Relaxed structures: Co3BSn

Shear strain was applied to Co3BSn between [001] and [110]. The strain is the decrease of the right angle between them, in hundredths of a radian. Indices refer to the conventional cell of the ordered crystal (Pm-3m). Only the atoms relaxed in the strained cells.

Co3BSn (Pm-3m), relaxed in PBEsol (VASP):
{"group": "Pm-3m", "cell": {"a": 3.819}, "sites": [["B", "1b", 0.5, 0.5, 0.5], ["Co", "3c", 0, 0.5, 0.5], ["Sn", "1a", 0, 0, 0]]}

Co3BSn (Pm-3m), relaxed in LDA (GPAW):
{"group": "Pm-3m", "cell": {"a": 3.787}, "sites": [["B", "1b", 0.5, 0.5, 0.5], ["Co", "3c", 0, 0.5, 0.5], ["Sn", "1a", 0, 0, 0]]}

Co3BSn (Pm-3m), relaxed in LAK (VASP):
{"group": "Pm-3m", "cell": {"a": 3.879}, "sites": [["B", "1b", 0.5, 0.5, 0.5], ["Co", "3c", 0, 0.5, 0.5], ["Sn", "1a", 0, 0, 0]]}

Co3BSn (Pm-3m), +0.75% shear strain between [001] and [110], relaxed in r2SCAN (VASP):
{"group": "C2/m", "cell": {"a": 5.418, "b": 5.418, "c": 3.831, "beta": 90.43}, "sites": [["B", "2d", 0, 0.5, 0.5], ["Co", "2b", 0, 0.5, 0], ["Co", "4f", 0.25, 0.25, 0.5], ["Sn", "2a", 0, 0, 0]]}

Co3BSn (Pm-3m), +0.75% shear strain between [001] and [110], relaxed in PBEsol (VASP):
{"group": "C2/m", "cell": {"a": 5.401, "b": 5.401, "c": 3.819, "beta": 90.43}, "sites": [["B", "2d", 0, 0.5, 0.5], ["Co", "2b", 0, 0.5, 0], ["Co", "4f", 0.25, 0.25, 0.5], ["Sn", "2a", 0, 0, 0]]}

Co3BSn (Pm-3m), +0.75% shear strain between [001] and [110], relaxed in LDA (GPAW):
{"group": "C2/m", "cell": {"a": 5.356, "b": 5.356, "c": 3.787, "beta": 90.43}, "sites": [["B", "2d", 0, 0.5, 0.5], ["Co", "2b", 0, 0.5, 0], ["Co", "4f", 0.25, 0.25, 0.5], ["Sn", "2a", 0, 0, 0]]}

Co3BSn (Pm-3m), +0.75% shear strain between [001] and [110], relaxed in LAK (VASP):
{"group": "C2/m", "cell": {"a": 5.486, "b": 5.486, "c": 3.88, "beta": 90.43}, "sites": [["B", "2d", 0, 0.5, 0.5], ["Co", "2b", 0, 0.5, 0], ["Co", "4f", 0.25, 0.25, 0.5], ["Sn", "2a", 0, 0, 0]]}

Co3BSn (Pm-3m), +1.5% shear strain between [001] and [110], relaxed in r2SCAN (VASP):
{"group": "C2/m", "cell": {"a": 5.418, "b": 5.418, "c": 3.831, "beta": 90.86}, "sites": [["B", "2d", 0, 0.5, 0.5], ["Co", "2b", 0, 0.5, 0], ["Co", "4f", 0.25, 0.25, 0.5], ["Sn", "2a", 0, 0, 0]]}

Co3BSn (Pm-3m), +1.5% shear strain between [001] and [110], relaxed in PBEsol (VASP):
{"group": "C2/m", "cell": {"a": 5.401, "b": 5.401, "c": 3.819, "beta": 90.86}, "sites": [["B", "2d", 0, 0.5, 0.5], ["Co", "2b", 0, 0.5, 0], ["Co", "4f", 0.25, 0.25, 0.5], ["Sn", "2a", 0, 0, 0]]}

Co3BSn (Pm-3m), +1.5% shear strain between [001] and [110], relaxed in LDA (GPAW):
{"group": "C2/m", "cell": {"a": 5.356, "b": 5.356, "c": 3.787, "beta": 90.86}, "sites": [["B", "2d", 0, 0.5, 0.5], ["Co", "2b", 0, 0.5, 0], ["Co", "4f", 0.25, 0.25, 0.5], ["Sn", "2a", 0, 0, 0]]}

Co3BSn (Pm-3m), +1.5% shear strain between [001] and [110], relaxed in LAK (VASP):
{"group": "C2/m", "cell": {"a": 5.487, "b": 5.486, "c": 3.88, "beta": 90.86}, "sites": [["B", "2d", 0, 0.5, 0.5], ["Co", "2b", 0, 0.5, 0], ["Co", "4f", 0.25, 0.25, 0.5], ["Sn", "2a", 0, 0, 0]]}

Co3BSn (Pm-3m), +2.25% shear strain between [001] and [110], relaxed in r2SCAN (VASP):
{"group": "C2/m", "cell": {"a": 5.418, "b": 5.418, "c": 3.831, "beta": 91.29}, "sites": [["B", "2d", 0, 0.5, 0.5], ["Co", "2b", 0, 0.5, 0], ["Co", "4f", 0.25, 0.25, 0.5], ["Sn", "2a", 0, 0, 0]]}

Co3BSn (Pm-3m), +2.25% shear strain between [001] and [110], relaxed in PBEsol (VASP):
{"group": "C2/m", "cell": {"a": 5.402, "b": 5.401, "c": 3.82, "beta": 91.29}, "sites": [["B", "2d", 0, 0.5, 0.5], ["Co", "2b", 0, 0.5, 0], ["Co", "4f", 0.25, 0.25, 0.5], ["Sn", "2a", 0, 0, 0]]}

Co3BSn (Pm-3m), +2.25% shear strain between [001] and [110], relaxed in LDA (GPAW):
{"group": "C2/m", "cell": {"a": 5.356, "b": 5.356, "c": 3.787, "beta": 91.29}, "sites": [["B", "2d", 0, 0.5, 0.5], ["Co", "2b", 0, 0.5, 0], ["Co", "4f", 0.25, 0.25, 0.5], ["Sn", "2a", 0, 0, 0]]}

Co3BSn (Pm-3m), +2.25% shear strain between [001] and [110], relaxed in LAK (VASP):
{"group": "C2/m", "cell": {"a": 5.487, "b": 5.486, "c": 3.88, "beta": 91.29}, "sites": [["B", "2d", 0, 0.5, 0.5], ["Co", "2b", 0, 0.5, 0], ["Co", "4f", 0.25, 0.25, 0.5], ["Sn", "2a", 0, 0, 0]]}
